Relaxed structures: GaSc2N3

Biaxial strain was applied to GaSc2N3 in the (100) plane. Positive strain is tensile. Indices refer to the conventional cell of the ordered crystal (Cmcm). On the hexagonal axes of the simpler crystal in which Sc and Ga aren't told apart, (100) is of the type {11-20}. The atoms and the rest of the lattice relaxed, so that the only stress is the imposed one.

GaSc2N3 (Cmcm), relaxed in r2SCAN (VASP):
{"group": "Cmcm", "cell": {"a": 3.551, "b": 19.001, "c": 4.503}, "sites": [["Ga", "4c", 0, 0.0536, 0.25], ["N", "4c", 0, 0.0479, 0.75], ["N", "4c", 0, 0.2806, 0.25], ["N", "4c", 0, 0.3939, 0.75], ["Sc", "4c", 0, 0.2804, 0.75], ["Sc", "4c", 0, 0.3953, 0.25]]}

GaSc2N3 (Cmcm), relaxed in PBEsol (VASP):
{"group": "Cmcm", "cell": {"a": 3.529, "b": 18.924, "c": 4.473}, "sites": [["Ga", "4c", 0, 0.4461, 0.25], ["N", "4c", 0, 0.1068, 0.75], ["N", "4c", 0, 0.2193, 0.25], ["N", "4c", 0, 0.4521, 0.75], ["Sc", "4c", 0, 0.105, 0.25], ["Sc", "4c", 0, 0.2197, 0.75]]}

GaSc2N3 (Cmcm), -3% biaxial strain in the (100) plane, relaxed in r2SCAN (VASP):
{"group": "Cmcm", "cell": {"a": 3.678, "b": 18.432, "c": 4.368}, "sites": [["Ga", "4c", 0, 0.055, 0.25], ["N", "4c", 0, 0.0498, 0.75], ["N", "4c", 0, 0.2795, 0.25], ["N", "4c", 0, 0.395, 0.75], ["Sc", "4c", 0, 0.279, 0.75], ["Sc", "4c", 0, 0.3965, 0.25]]}

GaSc2N3 (Cmcm), -3% biaxial strain in the (100) plane, relaxed in PBEsol (VASP):
{"group": "Cmcm", "cell": {"a": 3.658, "b": 18.357, "c": 4.339}, "sites": [["Ga", "4c", 0, 0.4446, 0.25], ["N", "4c", 0, 0.1058, 0.75], ["N", "4c", 0, 0.2205, 0.25], ["N", "4c", 0, 0.4503, 0.75], ["Sc", "4c", 0, 0.1037, 0.25], ["Sc", "4c", 0, 0.2212, 0.75]]}

GaSc2N3 (Cmcm), -1.5% biaxial strain in the (100) plane, relaxed in r2SCAN (VASP):
{"group": "Cmcm", "cell": {"a": 3.611, "b": 18.717, "c": 4.435}, "sites": [["Ga", "4c", 0, 0.0542, 0.25], ["N", "4c", 0, 0.0488, 0.75], ["N", "4c", 0, 0.2801, 0.25], ["N", "4c", 0, 0.3944, 0.75], ["Sc", "4c", 0, 0.2798, 0.75], ["Sc", "4c", 0, 0.3958, 0.25]]}

GaSc2N3 (Cmcm), -1.5% biaxial strain in the (100) plane, relaxed in PBEsol (VASP):
{"group": "Cmcm", "cell": {"a": 3.59, "b": 18.641, "c": 4.406}, "sites": [["Ga", "4c", 0, 0.4454, 0.25], ["N", "4c", 0, 0.1063, 0.75], ["N", "4c", 0, 0.2199, 0.25], ["N", "4c", 0, 0.4513, 0.75], ["Sc", "4c", 0, 0.1044, 0.25], ["Sc", "4c", 0, 0.2204, 0.75]]}

GaSc2N3 (Cmcm), +1.5% biaxial strain in the (100) plane, relaxed in r2SCAN (VASP):
{"group": "Cmcm", "cell": {"a": 3.497, "b": 19.287, "c": 4.57}, "sites": [["Ga", "4c", 0, 0.4469, 0.25], ["N", "4c", 0, 0.1064, 0.75], ["N", "4c", 0, 0.2189, 0.25], ["N", "4c", 0, 0.4529, 0.75], ["Sc", "4c", 0, 0.105, 0.25], ["Sc", "4c", 0, 0.2191, 0.75]]}

GaSc2N3 (Cmcm), +1.5% biaxial strain in the (100) plane, relaxed in PBEsol (VASP):
{"group": "Cmcm", "cell": {"a": 3.475, "b": 19.208, "c": 4.54}, "sites": [["Ga", "4c", 0, 0.4467, 0.25], ["N", "4c", 0, 0.1071, 0.75], ["N", "4c", 0, 0.2189, 0.25], ["N", "4c", 0, 0.4529, 0.75], ["Sc", "4c", 0, 0.1054, 0.25], ["Sc", "4c", 0, 0.2192, 0.75]]}

GaSc2N3 (Cmcm), +3% biaxial strain in the (100) plane, relaxed in r2SCAN (VASP):
{"group": "Cmcm", "cell": {"a": 3.45, "b": 19.572, "c": 4.638}, "sites": [["Ga", "4c", 0, 0.4475, 0.25], ["N", "4c", 0, 0.1066, 0.75], ["N", "4c", 0, 0.2186, 0.25], ["N", "4c", 0, 0.4536, 0.75], ["Sc", "4c", 0, 0.1053, 0.25], ["Sc", "4c", 0, 0.2187, 0.75]]}

GaSc2N3 (Cmcm), +3% biaxial strain in the (100) plane, relaxed in PBEsol (VASP):
{"group": "Cmcm", "cell": {"a": 3.428, "b": 19.492, "c": 4.607}, "sites": [["Ga", "4c", 0, 0.0528, 0.25], ["N", "4c", 0, 0.0464, 0.75], ["N", "4c", 0, 0.2814, 0.25], ["N", "4c", 0, 0.3927, 0.75], ["Sc", "4c", 0, 0.2812, 0.75], ["Sc", "4c", 0, 0.3944, 0.25]]}

GaSc2N3 (Cmcm), +3% biaxial strain in the (100) plane, other dimensions held, relaxed in r2SCAN (VASP):
{"group": "Cmcm", "cell": {"a": 3.551, "b": 19.572, "c": 4.638}, "sites": [["Ga", "4c", 0, 0.4473, 0.25], ["N", "4c", 0, 0.1062, 0.75], ["N", "4c", 0, 0.2192, 0.25], ["N", "4c", 0, 0.4528, 0.75], ["Sc", "4c", 0, 0.1047, 0.25], ["Sc", "4c", 0, 0.2194, 0.75]]}

GaSc2N3 (Cmcm), +3% biaxial strain in the (100) plane, other dimensions held, relaxed in PBEsol (VASP):
{"group": "Cmcm", "cell": {"a": 3.529, "b": 19.492, "c": 4.607}, "sites": [["Ga", "4c", 0, 0.4471, 0.25], ["N", "4c", 0, 0.1069, 0.75], ["N", "4c", 0, 0.2192, 0.25], ["N", "4c", 0, 0.4528, 0.75], ["Sc", "4c", 0, 0.105, 0.25], ["Sc", "4c", 0, 0.2195, 0.75]]}
